Crystal record: ZrTeSe4 (P2/m)

The starting structure is a calculated one from the Alexandria database (agm002185552).

The geometry is from HSE06+D3 (VASP, 450 eV cutoff) under symmetry constraints. Values from r2SCAN+D3(BJ) (VASP) and the machine-learned potential SevenNet-0+D3(BJ) follow a separate relaxation.

Computing times, on virtual CPUs of a shared Intel Xeon server
Method | k-points | One run
HSE06+D3 (VASP) | 3×4×3 | 8.2 min on 6 CPUs
r2SCAN+D3(BJ) (VASP) | 4×7×4 | 1.8 min on 1 CPU
mTASK (VASP) | 4×7×4 | 2.5 min on 1 CPU
r2SCAN (VASP) | 4×7×4 | 3.5 min on 1 CPU
SevenNet-0+D3(BJ) | n/a | under 1 s on 1 CPU
One run is the wall time to compute the 6-atom cell from scratch, at fixed geometry with those k-points, plus any analysis of its bands, orbitals and charges, which differs between methods. Semilocal runs correct the energies, forces and stresses of HSE06+D3 (VASP) for a coarse k-mesh, and a single run's time leaves them out.

Spin-orbit coupling is left out of the properties listed below, though the crystal holds Te. HSE06+D3 (VASP): In tests on layered crystals, this functional mostly had a layer's own lattice within 1%, but put the layers 2 to 3% too far apart. The HSE06+D3 k-mesh is coarse, which can put its gap about 0.05 eV off.

The crystal is monoclinic (P2/m). Its primitive cell in POSCAR format:
ZrTeSe4
1.0
6.2611 0 -0.0058
0 3.8418 0
-0.0569 0 6.7767
Se Zr Te
4 1 1
Direct
0.2518 0 0.3239
0.7482 0 0.6761
0.2467 0.5 0.8394
0.7533 0.5 0.1606
0 0 0
0 0.5 0.5

Zr has 6 Se at 2.69 to 2.70 Å; Te has 6 Se at 2.76 Å.

At 0 K, rev-vdW-DF2 in the program VASP finds no imaginary vibration at the zone centre, though SevenNet-0+D3(BJ) finds it unstable, with imaginary vibration in a supercell of 48 atoms (down to 32i cm⁻¹).

Band gap (eV): HSE06+D3 gives 1.19, r2SCAN+D3(BJ) gives 0.93
Formation energy (eV/atom): r2SCAN+D3(BJ) gives −0.774, SevenNet-0+D3(BJ) gives −0.675
Volume per atom (Å³): HSE06+D3 gives 27.17, r2SCAN+D3(BJ) gives 26.83, SevenNet-0+D3(BJ) gives 25.58
Bulk modulus (GPa): SevenNet-0+D3(BJ) gives 23
Shear modulus (GPa): SevenNet-0+D3(BJ) gives 8
Highest TO phonon at Γ (cm⁻¹): SevenNet-0+D3(BJ) gives 221

Local-orbital LDA in the program SIESTA disagrees on the band gap, giving 0.52 eV.